Computed properties of Hf2VS2Se4 (P-3m1)

The starting structure is that of HfSe2 (P-3m1), with 1/3 of the Hf replaced by V and 1/3 of the Se replaced by S in one ordered arrangement.

How was it computed?
r2SCAN+D3(BJ): meta-GGA DFT (our DFT code), gave the structure
rVV10: plane-wave DFT (our DFT code), relaxed for itself
HSE06+D3(BJ): hybrid DFT (our DFT code), relaxed for itself

Computing times, on virtual CPUs of a shared AMD EPYC server
Method | k-points | One run
r2SCAN+D3(BJ) (our DFT code) | 10×10×2 | 2.5 min on 1 CPU
r2SCAN+D3(BJ) (VASP) | 10×10×2 | not given
rVV10 (our DFT code) | 10×10×2 | 83 s on 1 CPU
r2SCAN+D3(BJ)+SOC (VASP) | 10×10×2 | not given
v2-sregTM (VASP) | 10×10×2 | not given
r2SCAN+rVV10 (our DFT code) | 10×10×2 | 1.7 min on 1 CPU
HSE06+D3(BJ) (our DFT code) | 10×10×2 | 98 s on 12 CPUs
PBEsol+DMFT (w2dynamics) | 10×10×2 | not given
One run is the wall time to compute the 9-atom cell from scratch, at fixed geometry with those k-points, plus any analysis of its bands, orbitals and charges, which differs between methods. DMFT's k-points and times are for primitive cells, which can have fewer atoms, and one run covers its bands and all the iterations of its loop.

A machine-learned potential finds that this structure, once disturbed, distorts and gains at least 5 meV per atom. r2SCAN+D3(BJ) tends to overstate a metal's moments. The formation energy's elemental references include the S8 molecule. HSE06+D3(BJ) (our DFT code): In tests on layered crystals, this functional made a layer's own lattice about 1% too small, and put the layers about 3% too close. Bulk Hf2VS2Se4 was computed with parallel spins. At its relaxed geometry under rVV10, the lower of two antiparallel starts ends within 15 meV per magnetic atom, so the true order is left open.

Where are the atoms?
The crystal is trigonal, P-3m1 (No. 164), with a = 3.616 Å, c = 18.012 Å. Its sites are S 2d (1/3, 2/3, 0.4171); V 1a (0, 0, 0); Se 2d (2/3, 1/3, 0.2476), 2d (1/3, 2/3, 0.0803); Hf 2c (0, 0, 0.3383).

What does the calculation predict?
Method | Formation energy (eV/atom) | Spin moment per atom (μB) | Volume per atom (Å³) | Bulk modulus (GPa)
r2SCAN+D3(BJ) | −1.394 | 0.12 | 22.67 | n/a
rVV10 | −1.177 | 0.12 | 23.20 | 39
HSE06+D3(BJ) | −1.387 | 0.11 | 21.41 | n/a

It has no band gap in r2SCAN+D3(BJ), and the states at the Fermi level are mainly V d and Se p. Dynamical mean-field theory (PBEsol+DMFT in w2dynamics; U = 4.9 eV and J = 0.64 eV on V d; a static U of 3 eV on S p and 3 eV on Se p) describes the paramagnet at 600 K. Such results depend on U and J, and some true Mott insulators stay metals. The paramagnet is a metal whose quasiparticles are damped, so its mass enhancement is rough. It has a mass enhancement of 2.0 and unscreened d moments of up to 1.0 μB.

What is known of its stability?
At 0 K, rVV10 finds no imaginary vibration at the zone centre.